Computed properties of MgLa2ZrO6 (R3)

This crystal was modelled from SrLa2ZrO6 (R3) by replacing Sr by Mg.

The geometry is from PBEsol (our DFT code, 420 eV cutoff) under symmetry constraints. Values from the hybrid HSE06 (VASP), the machine-learned potential SevenNet-l3i5 and mBEEF (VASP) follow a separate relaxation.

Computing times, on virtual CPUs of a shared AMD EPYC server
Method | k-points | One run
PBEsol (our DFT code) | 5×5×5 | 22 s on 1 CPU
r2SCAN (our DFT code) | 5×5×5 | 23 s on 1 CPU
mBEEF (VASP) | 5×5×5 | not given
DD-RSH-CAM (our DFT code) | 3×3×3 | 45 s on 1 CPU
HSE06 (VASP) | 3×3×3 | not given
SevenNet-l3i5 | n/a | under 1 s on 1 CPU
One run is the wall time to compute the 10-atom cell from scratch, at fixed geometry with those k-points, plus any analysis of its bands, orbitals and charges, which differs between methods. One run of DD-RSH-CAM (our DFT code) leaves out the run for its permittivity. Semilocal runs correct the energies, forces and stresses of HSE06 (VASP) for a coarse k-mesh, and a single run's time leaves them out.

mBEEF is a meta-GGA that was fitted to molecules, solids and adsorption together. mBEEF typically makes a semiconductor's gap 0.5 eV too narrow. The HSE06 k-mesh is coarse, which can put its gap about 0.05 eV off.

data_MgLa2ZrO6
_symmetry_space_group_name_H-M 'R3'
_symmetry_Int_Tables_number 146
_cell_length_a 5.723
_cell_length_b 5.723
_cell_length_c 13.835
_cell_angle_alpha 90
_cell_angle_beta 90
_cell_angle_gamma 120
loop_
_atom_site_label
_atom_site_fract_x
_atom_site_fract_y
_atom_site_fract_z
O1 0.4156 0.0088 0.2324
O2 0.2627 0.3442 0.0652
Mg1 0 0 0.9893
Zr1 0 0 0.4895
La1 0 0 0.7503
La2 0 0 0.2487

La has 6 O at 2.36 to 2.67 Å; Mg has 6 O at 2.07 to 2.10 Å; Zr has 6 O at 2.06 to 2.10 Å.

Property | PBEsol | HSE06 | SevenNet-l3i5 | mBEEF
Band gap (eV) | 4.29 | 6.17 | n/a | 4.84
Formation energy (eV/atom) | −3.357 | −3.476 | −3.271 | −3.626
Volume per atom (Å³) | 13.08 | 13.23 | 13.72 | 13.31
Mean static permittivity | 40.1 | n/a | n/a | n/a
Bulk modulus (GPa) | 112 | n/a | 106 | n/a
Harmonic-mean electron mass (m_e) | 2.318 | 1.745 | n/a | 3.701
Harmonic-mean hole mass (m_e) | 1.20 | 1.21 | n/a | n/a
Long-wavelength refractive index | 2.19 | n/a | n/a | n/a

In PBEsol the gap is indirect; the valence edge is mainly O p; the conduction edge is mainly La f, Zr d and La d.

At 0 K, PBEsol finds no imaginary vibration at the zone centre. OptB86b-vdW in the program VASP and r2SCAN in our DFT code relax the crystal into a higher symmetry, or very nearly so.